Crystal record: Pb2TiRuO6 (Fm-3m)

This crystal was built from Sr2TiRuO6 (I4/m; itself made from SrRuO3 by substitution) by replacing Sr by Ba, then replacing Ba by Pb.

Structure relaxed by PBE in our DFT code. Also run on that structure: LDA (VASP). Relaxed separately: the machine-learned potential SevenNet-0.

Computing times, on virtual CPUs of a shared Intel Xeon (Granite Rapids) server
Method | k-points | One run
PBE (our DFT code) | 8×8×8 | 45 s on 1 CPU
LDA (VASP) | 8×8×8 | not given
r2SCAN (our DFT code) | 8×8×8 | 2.5 min on 1 CPU
HSE06 (our DFT code) | 4×4×4 | 2.3 min on 2 CPUs
SevenNet-0 | n/a | under 1 s on 1 CPU
One run is the wall time to compute the 10-atom cell from scratch, at fixed geometry with those k-points, plus any analysis of its bands, orbitals and charges, which differs between methods.

The density of states is a broadened average over interpolated bands, and can be 20% or more from the value at the Fermi level itself. Bulk Pb2TiRuO6 was computed with parallel spins. At its relaxed geometry under PBE, the lower of two antiparallel starts ends within 15 meV per magnetic atom, so the true order is left open.

data_Pb2TiRuO6
_symmetry_space_group_name_H-M 'Fm-3m'
_symmetry_Int_Tables_number 225
_cell_length_a 7.946
_cell_length_b 7.946
_cell_length_c 7.946
_cell_angle_alpha 90
_cell_angle_beta 90
_cell_angle_gamma 90
loop_
_atom_site_label
_atom_site_fract_x
_atom_site_fract_y
_atom_site_fract_z
O1 0 0 0.2491
Ti1 0 0 0
Pb1 0.25 0.25 0.25
Ru1 0 0 0.5

Property | PBE | SevenNet-0 | LDA
Formation energy (eV/atom) | −1.612 | −1.642 | n/a
Spin moment per atom (μB) | 0.20 | n/a | 0.00
Volume per atom (Å³) | 12.54 | 12.60 | n/a
Bulk modulus (GPa) | n/a | 172 | n/a
Density of states at E_F (states/eV per atom) | 0.25 | n/a | 0.59

It has no band gap in PBE, and the states at the Fermi level are mainly Ru d and O p.

At 0 K, SevenNet-0 finds it unstable, with imaginary vibration at the zone centre (down to 127i cm⁻¹).